Relaxed structures: CrTi5ZrN7

Shear strain was applied to CrTi5ZrN7 between [001] and [100]. The strain is the decrease of the right angle between them, in hundredths of a radian. Only the atoms relaxed in the strained cells.

CrTi5ZrN7 (I4mm), +1.2% shear strain between [001] and [100], spin-polarized, relaxed in PBEsol:
{"group": "Cm", "cell": {"a": 29.741, "b": 3.017, "c": 3.017, "beta": 95.13}, "sites": [["Cr", "2a", 0.3594, 0.5, 0.86], ["N", "2a", 0.0689, 0, 0.0689], ["N", "2a", 0.1395, 0.5, 0.6387], ["N", "2a", 0.215, 0, 0.2134], ["N", "2a", 0.2906, 0.5, 0.7885], ["N", "2a", 0.3593, 0, 0.3598], ["N", "2a", 0.428, 0.5, 0.9308], ["N", "2a", 0.4983, 0, 0.4995], ["Ti", "2a", 0.0691, 0.5, 0.5691], ["Ti", "2a", 0.1383, 0, 0.1378], ["Ti", "2a", 0.293, 0, 0.2899], ["Ti", "2a", 0.4271, 0, 0.4306], ["Ti", "2a", 0.4989, 0.5, 0.9999], ["Zr", "2a", 0.2146, 0.5, 0.7131]]}

CrTi5ZrN7 (I4mm), +2.4% shear strain between [001] and [100], spin-polarized, relaxed in PBEsol:
{"group": "Cm", "cell": {"a": 29.706, "b": 3.017, "c": 3.017, "beta": 94.45}, "sites": [["Cr", "2a", 0.3594, 0.5, 0.8606], ["N", "2a", 0.0689, 0, 0.0689], ["N", "2a", 0.1395, 0.5, 0.6378], ["N", "2a", 0.215, 0, 0.2119], ["N", "2a", 0.2906, 0.5, 0.7864], ["N", "2a", 0.3593, 0, 0.3602], ["N", "2a", 0.428, 0.5, 0.9336], ["N", "2a", 0.4983, 0, 0.5006], ["Ti", "2a", 0.0691, 0.5, 0.569], ["Ti", "2a", 0.1383, 0, 0.1373], ["Ti", "2a", 0.2931, 0, 0.2869], ["Ti", "2a", 0.4271, 0, 0.4341], ["Ti", "2a", 0.4989, 0.5, 0.0009], ["Zr", "2a", 0.2146, 0.5, 0.7117]]}

CrTi5ZrN7 (I4mm), +3.6% shear strain between [001] and [100], spin-polarized, relaxed in PBEsol:
{"group": "Cm", "cell": {"a": 29.673, "b": 3.017, "c": 3.017, "beta": 93.77}, "sites": [["Cr", "2a", 0.3594, 0.5, 0.8612], ["N", "2a", 0.0689, 0, 0.0689], ["N", "2a", 0.1395, 0.5, 0.637], ["N", "2a", 0.215, 0, 0.2105], ["N", "2a", 0.2906, 0.5, 0.7843], ["N", "2a", 0.3593, 0, 0.3607], ["N", "2a", 0.428, 0.5, 0.9363], ["N", "2a", 0.4983, 0, 0.5017], ["Ti", "2a", 0.0691, 0.5, 0.5689], ["Ti", "2a", 0.1383, 0, 0.1368], ["Ti", "2a", 0.2931, 0, 0.2839], ["Ti", "2a", 0.427, 0, 0.4375], ["Ti", "2a", 0.4989, 0.5, 0.0018], ["Zr", "2a", 0.2146, 0.5, 0.7103]]}
